TiMnAu6 (C2/m)

The starting structure is a calculated one from the Alexandria database (agm005827155).

How was it computed?
r2SCAN: meta-GGA DFT, gave the structure
HSE06: hybrid DFT, relaxed for itself
PBEsol: plane-wave DFT, relaxed for itself

Computing times, on virtual CPUs of a shared Intel Xeon server
Method | k-points | One run
r2SCAN | 10×10×5 | 2.6 min on 4 CPUs
PBEsol | 10×10×5 | 3.2 min on 2 CPUs
r2SCAN+rVV10 | 10×10×5 | 3.4 min on 6 CPUs
HSE06 | 8×8×4 | 3.8 min on 12 CPUs
HSEsol | 8×8×4 | 2.9 min on 12 CPUs
PBEsol+DMFT (w2dynamics) | 10×10×10 | not given
One run is the wall time to compute the 8-atom cell from scratch, at fixed geometry with those k-points, plus any analysis of its bands, orbitals and charges, which differs between methods. DMFT's k-points and times are for primitive cells, which can have fewer atoms, and one run covers its bands and all the iterations of its loop.

The formation energy's elemental references include antiferromagnetic fcc Mn. HSE06 tends to make a metal's bands too wide and its moments too large, so a GGA is often nearer to measurement. The density of states is a broadened average over interpolated bands, and can be 20% or more from the value at the Fermi level itself. Bulk TiMnAu6 was computed with parallel spins. At its relaxed geometry under PBEsol, the lower of two antiparallel starts ends about 15 meV per magnetic atom higher, and no other order was tried.

Where are the atoms?
{"space_group": "C2/m (No. 12)", "abc_angstrom": [8.993, 4.112, 8.263], "angles": [90, 117.34, 90], "sites": [["Ti", "2a", 0, 0, 0], ["Mn", "2c", 0, 0, 0.5], ["Au", "4i", 0.7503, 0, 0.1227], ["Au", "4i", 0.2511, 0, 0.3736], ["Au", "4i", 0.5026, 0, 0.2475]]}

What is known of its stability?
At 0 K, PBEsol finds no imaginary vibration at the zone centre.

What does the calculation predict?
Property | Method and value
Formation energy (eV/atom) | r2SCAN gives −0.272, HSE06 gives −0.286, PBEsol gives −0.186
Spin moment per atom (μB) | r2SCAN gives 0.61, HSE06 gives 0.70, PBEsol gives 0.54
Volume per atom (Å³) | r2SCAN gives 16.97, HSE06 gives 17.15, PBEsol gives 16.44
Bulk modulus (GPa) | r2SCAN gives 151, PBEsol gives 167
Density of states at E_F (states/eV per atom) | r2SCAN gives 0.45, HSE06 gives 0.26, PBEsol gives 0.54

It has no band gap in r2SCAN. It has none in HSE06 or HSEsol either. Dynamical mean-field theory (PBEsol+DMFT in w2dynamics; U = 6 eV and J = 0.76 eV on Mn d; U = 3.7 eV and J = 0.57 eV on Ti d) describes the paramagnet at 600 K. Such results depend on U and J. The paramagnet is a metal whose carriers scatter strongly off the large moments of Mn, so no mass enhancement is given. It has unscreened d moments of up to 3.9 μB.